Crystal record: Y2Sc2InGa2N7 (Imm2)

This crystal was modelled from Y2Sc2In3N7 (Imm2; itself made from ScN by substitution) by replacing 66.7% of the In by Ga in an ordered pattern.

We optimised the atoms and lattice with plane-wave PBEsol, keeping the symmetry. For comparison we relaxed it with the machine-learned potential PET-OMat-S and r2SCAN.

Computing times, on virtual CPUs of a shared Intel Xeon (Granite Rapids) server
Method | k-points | One run
PBEsol | 7×7×7 | 4.5 min on 1 CPU
r2SCAN | 7×7×7 | 82 s on 2 CPUs
PET-OMat-S | n/a | under 1 s on 1 CPU
One run is the wall time to compute the 14-atom cell from scratch, at fixed geometry with those k-points, plus any analysis of its bands, orbitals and charges, which differs between methods.

A machine-learned potential finds that this structure, once disturbed, distorts and gains at least 10 meV per atom.

Property | PBEsol | PET-OMat-S | r2SCAN
Band gap (eV) | 1.06 | n/a | 1.50
Formation energy (eV/atom) | −1.052 | −0.972 | n/a
Volume per atom (Å³) | 11.84 | 12.26 | 12.00
Harmonic-mean hole mass (m_e) | 0.45 | n/a | n/a
Mean electronic permittivity | n/a | n/a | 8.64

In PBEsol the gap is nearly direct; the valence edge is mainly N p; the conduction edge is mainly Sc d and Y d.

At 0 K, PBEsol finds it unstable, with imaginary vibration at the zone centre (down to 159i cm⁻¹).

The crystal is orthorhombic (Imm2). Its primitive cell in extended XYZ format, in Å:
14
Lattice="-3.1987 0 0 0 4.6688 0 1.5994 -2.3344 -11.0969" pbc="T T T"
N -1.599 0 -8.047
N -1.599 0 -4.644
N -1.599 0 -1.784
N 0 2.334 -9.431
N 0 2.334 -6.316
N 0 2.334 -3.206
N -1.599 0 -10.962
Sc -1.599 2.334 -7.956
Sc -1.599 2.334 -4.676
Y 0 0 -0.02
Y 0 0 -6.334
In -1.599 2.334 -1.626
Ga 0 0 -9.455
Ga 0 0 -3.221